Relaxed structures: Mg3Zn4O7

The Mg and Zn atoms of Mg3Zn4O7 were arranged in different patterns on the sites that they share. All patterns used one cell of 14 atoms with 7 of these sites, and the atoms and the lattice relaxed.

Mg3Zn4O7 (R3m), R3m order with 43% unlike pairs, relaxed in PBE (VASP):
{"group": "R3m", "cell": {"a": 3.271, "c": 55.736}, "sites": [["Mg", "3a", 0, 0, 0.0001], ["Mg", "3a", 0, 0, 0.4285], ["Mg", "3a", 0, 0, 0.857], ["O", "3a", 0, 0, 0.1062], ["O", "3a", 0, 0, 0.2494], ["O", "3a", 0, 0, 0.3928], ["O", "3a", 0, 0, 0.5347], ["O", "3a", 0, 0, 0.6778], ["O", "3a", 0, 0, 0.8213], ["O", "3a", 0, 0, 0.9643], ["Zn", "3a", 0, 0, 0.1421], ["Zn", "3a", 0, 0, 0.2854], ["Zn", "3a", 0, 0, 0.5706], ["Zn", "3a", 0, 0, 0.7137]]}

Mg3Zn4O7 (R3m), R3m order with 14% unlike pairs, relaxed in PBE (VASP):
{"group": "R3m", "cell": {"a": 3.268, "c": 55.926}, "sites": [["Mg", "3a", 0, 0, 0], ["Mg", "3a", 0, 0, 0.2859], ["Mg", "3a", 0, 0, 0.5717], ["O", "3a", 0, 0, 0.0356], ["O", "3a", 0, 0, 0.1794], ["O", "3a", 0, 0, 0.3216], ["O", "3a", 0, 0, 0.4649], ["O", "3a", 0, 0, 0.6074], ["O", "3a", 0, 0, 0.7504], ["O", "3a", 0, 0, 0.894], ["Zn", "3a", 0, 0, 0.1435], ["Zn", "3a", 0, 0, 0.429], ["Zn", "3a", 0, 0, 0.7146], ["Zn", "3a", 0, 0, 0.8582]]}
